Relaxed structures: WMoSTe3

In strained WMoSTe3, one S atom in 4 was replaced by Cl or Br. All runs used one cell of 24 atoms, in which the atoms and the lattice normal to the strained plane relaxed.

Cl substituting for S in WMoSTe3 (P3m1), under +2.4% of biaxial strain in the (0001) plane (on the ordered crystal's own axes), 1 in 4, spin-polarized, relaxed in rev-vdW-DF2 (VASP):
{"group": "P3m1", "cell": {"a": 7.045, "c": 13.505}, "sites": [["Cl", "1a", 0, 0, 0.1226], ["Mo", "1b", "1/3", "2/3", 0.2345], ["Mo", "3d", 0.347, 0.1735, 0.2322], ["S", "3d", 0.0005, 0.5003, 0.129], ["Te", "1a", 0, 0, 0.3645], ["Te", "1b", "1/3", "2/3", 0.6215], ["Te", "1b", "1/3", "2/3", 0.8925], ["Te", "3d", 0.3331, 0.1666, 0.6216], ["Te", "3d", 0.3338, 0.1669, 0.8922], ["Te", "3d", 0.5006, 0.0013, 0.3709], ["W", "1a", 0, 0, 0.7568], ["W", "3d", 0.0002, 0.5001, 0.7567]]}

Br substituting for S in WMoSTe3 (P3m1), under +2.4% of biaxial strain in the (0001) plane (on the ordered crystal's own axes), 1 in 4, spin-polarized, relaxed in rev-vdW-DF2 (VASP):
{"group": "P3m1", "cell": {"a": 7.045, "c": 13.617}, "sites": [["Br", "1a", 0, 0, 0.1159], ["Mo", "1b", "1/3", "2/3", 0.2369], ["Mo", "3d", 0.3506, 0.1753, 0.2347], ["S", "3d", 0.0006, 0.5003, 0.1318], ["Te", "1a", 0, 0, 0.3639], ["Te", "1b", "1/3", "2/3", 0.621], ["Te", "1b", "1/3", "2/3", 0.8904], ["Te", "3d", 0.3329, 0.1665, 0.6214], ["Te", "3d", 0.3345, 0.1672, 0.8895], ["Te", "3d", 0.5002, 0.0005, 0.3728], ["W", "1a", 0, 0, 0.7557], ["W", "3d", 0.0008, 0.5004, 0.7553]]}
